Relaxed structures: CdPb3S3Se

In CdPb3S3Se, every Cd atom was replaced by Be or Sn. Each began in the structure of CdPb3S3Se, and the atoms and the lattice relaxed within its symmetry.

CdPb3S3Se (R3m), relaxed in PBEsol (our DFT code):
{"group": "R3m", "cell": {"a": 4.12, "c": 40.343}, "sites": [["Cd", "3a", 0, 0, 0.8742], ["Pb", "3a", 0, 0, 0.1295], ["Pb", "3a", 0, 0, 0.3775], ["Pb", "3a", 0, 0, 0.6189], ["S", "3a", 0, 0, 0.2423], ["S", "3a", 0, 0, 0.5061], ["S", "3a", 0, 0, 0.7534], ["Se", "3a", 0, 0, 0.9981]]}

CdPb3S3Se (R3m), relaxed in LDA (CP2K):
{"group": "R3m", "cell": {"a": 4.077, "c": 39.711}, "sites": [["Cd", "3a", 0, 0, 0.1258], ["Pb", "3a", 0, 0, 0.3805], ["Pb", "3a", 0, 0, 0.6226], ["Pb", "3a", 0, 0, 0.8711], ["S", "3a", 0, 0, 0.2469], ["S", "3a", 0, 0, 0.4946], ["S", "3a", 0, 0, 0.757], ["Se", "3a", 0, 0, 0.0017]]}

BePb3S3Se (R3m), unstable to distortion according to a learned potential, relaxed in PBEsol (our DFT code):
{"group": "R3m", "cell": {"a": 3.924, "c": 40.568}, "sites": [["Be", "3a", 0, 0, 0.8738], ["Pb", "3a", 0, 0, 0.1332], ["Pb", "3a", 0, 0, 0.3772], ["Pb", "3a", 0, 0, 0.6148], ["S", "3a", 0, 0, 0.2357], ["S", "3a", 0, 0, 0.5134], ["S", "3a", 0, 0, 0.7558], ["Se", "3a", 0, 0, 0.9962]]}

SnPb3S3Se (R3m), relaxed in PBEsol (our DFT code):
{"group": "R3m", "cell": {"a": 4.181, "c": 40.97}, "sites": [["Pb", "3a", 0, 0, 0.3787], ["Pb", "3a", 0, 0, 0.6227], ["Pb", "3a", 0, 0, 0.8731], ["S", "3a", 0, 0, 0.2478], ["S", "3a", 0, 0, 0.4979], ["S", "3a", 0, 0, 0.7535], ["Se", "3a", 0, 0, 0.0005], ["Sn", "3a", 0, 0, 0.1259]]}

SnPb3S3Se (R3m), relaxed in LDA (CP2K):
{"group": "R3m", "cell": {"a": 4.122, "c": 40.409}, "sites": [["Pb", "3a", 0, 0, 0.3783], ["Pb", "3a", 0, 0, 0.6228], ["Pb", "3a", 0, 0, 0.8736], ["S", "3a", 0, 0, 0.2479], ["S", "3a", 0, 0, 0.4982], ["S", "3a", 0, 0, 0.753], ["Se", "3a", 0, 0, 0.0003], ["Sn", "3a", 0, 0, 0.1259]]}
